Relaxed structures: Pb5Se3Te2

One point defect at a time was put into Pb5Se3Te2: Pb-on-Te antisite; Cu interstitial. The perfect cell has 30 atoms. Its lattice was held, and the atoms relaxed.

Pb5Se3Te2 (C2/m), relaxed in PBEsol (VASP):
{"group": "C2/m", "cell": {"a": 7.638, "b": 4.41, "c": 18.174, "beta": 98.05}, "sites": [["Pb", "2d", 0, 0.5, 0.5], ["Pb", "4i", 0.0949, 0, 0.2845], ["Pb", "4i", 0.1983, 0.5, 0.095], ["Se", "2a", 0, 0, 0], ["Se", "4i", 0.1031, 0.5, 0.8095], ["Te", "4i", 0.2024, 0, 0.6074]]}

A neutral Pb-on-Te antisite in Pb5Se3Te2 (C2/m), 30-atom cell, spin-polarized, relaxed in PBEsol (VASP):
30
Lattice="-6.6149 3.8191 0 0 7.6382 0 -2.205 -1.273 -17.995" pbc="T T T"
Se -2.228 6.352 -17.984
Pb -6.615 3.819 -16.281
Pb -2.199 3.81 -16.282
Pb -4.414 7.648 -16.282
Se -2.205 1.249 -14.572
Se -4.386 5.106 -14.598
Se -6.636 8.924 -14.572
Pb -4.421 2.551 -12.889
Pb -6.616 6.353 -12.889
Pb -2.221 6.356 -12.855
Te -2.198 3.779 -10.956
Te -4.441 7.665 -10.956
Te -6.58 3.839 -10.931
Pb -2.234 1.249 -8.976
Pb -4.388 5.105 -9.016
Pb -6.65 8.898 -8.976
Te -4.429 2.565 -7.076
Te -6.608 6.339 -7.076
Pb -2.201 6.368 -7.09
Pb -6.634 3.808 -5.062
Pb -2.176 3.861 -5.113
Pb -4.359 7.642 -5.113
Se -2.216 1.322 -3.417
Se -4.455 5.066 -3.43
Se -6.578 8.877 -3.417
Pb -4.404 2.554 -1.692
Pb -6.605 6.367 -1.692
Pb -2.19 6.374 -1.709
Se -2.209 3.842 -0.012
Se -4.392 7.624 -0.012

A neutral Cu interstitial in Pb5Se3Te2 (C2/m), 30-atom cell, relaxed in PBEsol (VASP):
31
Lattice="-6.6149 3.8191 0 0 7.6382 0 -2.205 -1.273 -17.995" pbc="T T T"
Pb -6.614 3.82 -16.329
Pb -2.196 3.82 -16.327
Pb -4.405 7.646 -16.327
Se -2.211 1.314 -14.599
Se -4.443 5.073 -14.609
Se -6.583 8.886 -14.599
Pb -2.201 6.368 -13.089
Pb -4.407 2.553 -12.908
Pb -6.608 6.364 -12.908
Te -6.688 3.777 -10.946
Te -2.208 3.894 -10.95
Te -4.347 7.598 -10.95
Cu -2.215 6.359 -9.977
Pb -2.205 1.471 -8.909
Pb -4.586 4.991 -8.902
Pb -6.444 8.812 -8.909
Te -2.198 6.369 -7.196
Te -4.409 2.545 -6.951
Te -6.615 6.366 -6.951
Pb -6.662 3.792 -5.055
Pb -2.204 3.87 -5.059
Pb -4.365 7.613 -5.059
Se -2.203 1.315 -3.417
Se -4.443 5.073 -3.421
Se -6.578 8.892 -3.417
Pb -4.414 2.548 -1.693
Pb -6.615 6.361 -1.693
Pb -2.205 6.365 -1.704
Se -2.202 3.833 -0.008
Se -4.396 7.633 -0.008
Se -0.018 7.628 -0.026
